Relaxed structures: HfTiMoN3

Biaxial strain was applied to HfTiMoN3 in the (11-20) plane. Positive strain is tensile. The atoms and the rest of the lattice relaxed, so that the only stress is the imposed one.

HfTiMoN3 (P3m1), unstable to distortion according to a learned potential, relaxed in PBEsol (VASP):
{"group": "P3m1", "cell": {"a": 3.062, "c": 7.517}, "sites": [["Hf", "1c", "2/3", "1/3", 0.6647], ["Mo", "1b", "1/3", "2/3", 0.0065], ["N", "1a", 0, 0, 0.8365], ["N", "1b", "1/3", "2/3", 0.4899], ["N", "1c", "2/3", "1/3", 0.1744], ["Ti", "1a", 0, 0, 0.328]]}

HfTiMoN3 (P3m1), -1.5% biaxial strain in the (11-20) plane, relaxed in PBEsol (VASP):
{"group": "Cm", "cell": {"a": 5.225, "b": 3.111, "c": 7.403, "beta": 90.0}, "sites": [["Hf", "2a", 0.3315, 0, 0.6655], ["Mo", "2a", 0.0003, 0, 0.0069], ["N", "2a", 0.166, 0.5, 0.8375], ["N", "2a", 0.3349, 0, 0.1745], ["N", "2a", 0.4985, 0.5, 0.4898], ["Ti", "2a", 0.1689, 0.5, 0.3258]]}

HfTiMoN3 (P3m1), -3% biaxial strain in the (11-20) plane, relaxed in PBEsol (VASP):
{"group": "Cm", "cell": {"a": 5.145, "b": 3.165, "c": 7.29, "beta": 90.0}, "sites": [["Hf", "2a", 0.3298, 0, 0.6664], ["Mo", "2a", 0.0005, 0, 0.0075], ["N", "2a", 0.1652, 0.5, 0.8386], ["N", "2a", 0.3364, 0, 0.1743], ["N", "2a", 0.497, 0.5, 0.4898], ["Ti", "2a", 0.1712, 0.5, 0.3234]]}

HfTiMoN3 (P3m1), -4.5% biaxial strain in the (11-20) plane, relaxed in PBEsol (VASP):
{"group": "Cm", "cell": {"a": 5.066, "b": 3.279, "c": 7.177, "beta": 90.0}, "sites": [["Hf", "2a", 0.3251, 0, 0.6693], ["Mo", "2a", 0.4986, 0.5, 0.0098], ["N", "2a", 0.1611, 0.5, 0.842], ["N", "2a", 0.3409, 0, 0.1722], ["N", "2a", 0.4943, 0.5, 0.4914], ["Ti", "2a", 0.1801, 0.5, 0.3153]]}

HfTiMoN3 (P3m1), -4.5% biaxial strain in the (11-20) plane, other dimensions held, relaxed in PBEsol (VASP):
{"group": "Cm", "cell": {"a": 5.066, "b": 3.062, "c": 7.177, "beta": 90.0}, "sites": [["Hf", "2a", 0.3312, 0, 0.6649], ["Mo", "2a", 0.0005, 0, 0.0075], ["N", "2a", 0.1659, 0.5, 0.8389], ["N", "2a", 0.3352, 0, 0.1756], ["N", "2a", 0.4982, 0.5, 0.4874], ["Ti", "2a", 0.1691, 0.5, 0.3256]]}
